Relaxed structures: HfTiNi2Ge4

In HfTiNi2Ge4, one Hf atom in 4 was replaced by V, Zr or Ta. All runs used one cell of 32 atoms, in which the atoms and the lattice relaxed.

V substituting for Hf in HfTiNi2Ge4 (P4mm), 1 in 4, relaxed in r2SCAN:
{"group": "I4mm", "cell": {"a": 7.432, "c": 17.224}, "sites": [["Ge", "2a", 0, 0, 0.2853], ["Ge", "2a", 0, 0, 0.7831], ["Ge", "4b", 0, 0.5, 0.2847], ["Ge", "8c", 0.2411, 0.2411, 0.9549], ["Ge", "8d", 0, 0.2464, 0.124], ["Ge", "8d", 0, 0.2507, 0.6251], ["Hf", "2a", 0, 0, 0.4992], ["Hf", "4b", 0, 0.5, 0.4999], ["Ni", "8d", 0, 0.2493, 0.8678], ["Ni", "8d", 0, 0.2494, 0.3714], ["Ti", "8c", 0.2477, 0.2477, 0.243], ["V", "2a", 0, 0, 0.0074]]}

V substituting for Hf in HfTiNi2Ge4 (P4mm), 1 in 4, relaxed in PBEsol:
{"group": "I4mm", "cell": {"a": 7.41, "c": 16.993}, "sites": [["Ge", "2a", 0, 0, 0.2833], ["Ge", "2a", 0, 0, 0.7809], ["Ge", "4b", 0, 0.5, 0.2828], ["Ge", "8c", 0.2416, 0.2416, 0.9568], ["Ge", "8d", 0, 0.2464, 0.1239], ["Ge", "8d", 0, 0.2508, 0.6252], ["Hf", "2a", 0, 0, 0.4984], ["Hf", "4b", 0, 0.5, 0.4991], ["Ni", "8d", 0, 0.2486, 0.868], ["Ni", "8d", 0, 0.2496, 0.3711], ["Ti", "8c", 0.2477, 0.2477, 0.2439], ["V", "2a", 0, 0, 0.0063]]}

V substituting for Hf in HfTiNi2Ge4 (P4mm), 1 in 4, relaxed in HSE06:
{"group": "I4mm", "cell": {"a": 7.475, "c": 16.941}, "sites": [["Ge", "2a", 0, 0, 0.2845], ["Ge", "2a", 0, 0, 0.7834], ["Ge", "4b", 0, 0.5, 0.284], ["Ge", "8c", 0.2391, 0.2391, 0.9548], ["Ge", "8d", 0, 0.2459, 0.1243], ["Ge", "8d", 0, 0.2507, 0.626], ["Hf", "2a", 0, 0, 0.4969], ["Hf", "4b", 0, 0.5, 0.4981], ["Ni", "8d", 0, 0.2485, 0.3714], ["Ni", "8d", 0, 0.2501, 0.8669], ["Ti", "8c", 0.247, 0.247, 0.2448], ["V", "2a", 0, 0, 0.0064]]}

Zr substituting for Hf in HfTiNi2Ge4 (P4mm), 1 in 4, relaxed in r2SCAN:
{"group": "I4mm", "cell": {"a": 7.494, "c": 17.308}, "sites": [["Ge", "2a", 0, 0, 0.2846], ["Ge", "2a", 0, 0, 0.7855], ["Ge", "4b", 0, 0.5, 0.2847], ["Ge", "8c", 0.25, 0.25, 0.4515], ["Ge", "8d", 0, 0.2499, 0.6265], ["Ge", "8d", 0, 0.2507, 0.1273], ["Hf", "2a", 0, 0, 0.5005], ["Hf", "4b", 0, 0.5, 0.0006], ["Ni", "8d", 0, 0.2495, 0.3684], ["Ni", "8d", 0, 0.2511, 0.8681], ["Ti", "8c", 0.2497, 0.2497, 0.7445], ["Zr", "2a", 0, 0, 0.0016]]}

Zr substituting for Hf in HfTiNi2Ge4 (P4mm), 1 in 4, relaxed in PBEsol:
{"group": "I4mm", "cell": {"a": 7.467, "c": 17.077}, "sites": [["Ge", "2a", 0, 0, 0.2825], ["Ge", "2a", 0, 0, 0.7833], ["Ge", "4b", 0, 0.5, 0.2826], ["Ge", "8c", 0.2499, 0.2499, 0.9538], ["Ge", "8d", 0, 0.2499, 0.6264], ["Ge", "8d", 0, 0.2505, 0.1271], ["Hf", "2a", 0, 0, 0.4995], ["Hf", "4b", 0, 0.5, 0.4996], ["Ni", "8d", 0, 0.2496, 0.3685], ["Ni", "8d", 0, 0.2509, 0.8682], ["Ti", "8c", 0.2497, 0.2497, 0.7454], ["Zr", "2a", 0, 0, 0.0007]]}

Zr substituting for Hf in HfTiNi2Ge4 (P4mm), 1 in 4, relaxed in HSE06:
{"group": "I4mm", "cell": {"a": 7.564, "c": 16.933}, "sites": [["Ge", "2a", 0, 0, 0.2844], ["Ge", "2a", 0, 0, 0.7854], ["Ge", "4b", 0, 0.5, 0.2846], ["Ge", "8c", 0.2495, 0.2495, 0.9511], ["Ge", "8d", 0, 0.2499, 0.6275], ["Ge", "8d", 0, 0.2504, 0.1281], ["Hf", "2a", 0, 0, 0.498], ["Hf", "4b", 0, 0.5, 0.4982], ["Ni", "8d", 0, 0.2494, 0.3677], ["Ni", "8d", 0, 0.2511, 0.8671], ["Ti", "8c", 0.2499, 0.2499, 0.7474], ["Zr", "2a", 0, 0, 0.9995]]}

Ta substituting for Hf in HfTiNi2Ge4 (P4mm), 1 in 4, relaxed in r2SCAN:
{"group": "I4mm", "cell": {"a": 7.453, "c": 17.267}, "sites": [["Ge", "2a", 0, 0, 0.2854], ["Ge", "2a", 0, 0, 0.7832], ["Ge", "4b", 0, 0.5, 0.2852], ["Ge", "8c", 0.2456, 0.2456, 0.9536], ["Ge", "8d", 0, 0.2483, 0.1256], ["Ge", "8d", 0, 0.2505, 0.6255], ["Hf", "2a", 0, 0, 0.5001], ["Hf", "4b", 0, 0.5, 0.0004], ["Ni", "8d", 0, 0.2483, 0.868], ["Ni", "8d", 0, 0.2498, 0.3703], ["Ta", "2a", 0, 0, 0.004], ["Ti", "8c", 0.2487, 0.2487, 0.2432]]}

Ta substituting for Hf in HfTiNi2Ge4 (P4mm), 1 in 4, relaxed in PBEsol:
{"group": "I4mm", "cell": {"a": 7.431, "c": 17.043}, "sites": [["Ge", "2a", 0, 0, 0.2833], ["Ge", "2a", 0, 0, 0.7811], ["Ge", "4b", 0, 0.5, 0.2832], ["Ge", "8c", 0.2462, 0.2462, 0.9555], ["Ge", "8d", 0, 0.2484, 0.1256], ["Ge", "8d", 0, 0.2505, 0.6256], ["Hf", "2a", 0, 0, 0.4993], ["Hf", "4b", 0, 0.5, 0.4995], ["Ni", "8d", 0, 0.2481, 0.8682], ["Ni", "8d", 0, 0.2499, 0.37], ["Ta", "2a", 0, 0, 0.0029], ["Ti", "8c", 0.2489, 0.2489, 0.2442]]}

Ta substituting for Hf in HfTiNi2Ge4 (P4mm), 1 in 4, relaxed in HSE06:
{"group": "I4mm", "cell": {"a": 7.498, "c": 16.999}, "sites": [["Ge", "2a", 0, 0, 0.2846], ["Ge", "2a", 0, 0, 0.7834], ["Ge", "4b", 0, 0.5, 0.2848], ["Ge", "8c", 0.2446, 0.2446, 0.9532], ["Ge", "8d", 0, 0.2481, 0.1263], ["Ge", "8d", 0, 0.2506, 0.6263], ["Hf", "2a", 0, 0, 0.498], ["Hf", "4b", 0, 0.5, 0.4986], ["Ni", "8d", 0, 0.2489, 0.3699], ["Ni", "8d", 0, 0.2489, 0.8671], ["Ta", "2a", 0, 0, 0.0033], ["Ti", "8c", 0.2484, 0.2484, 0.2452]]}
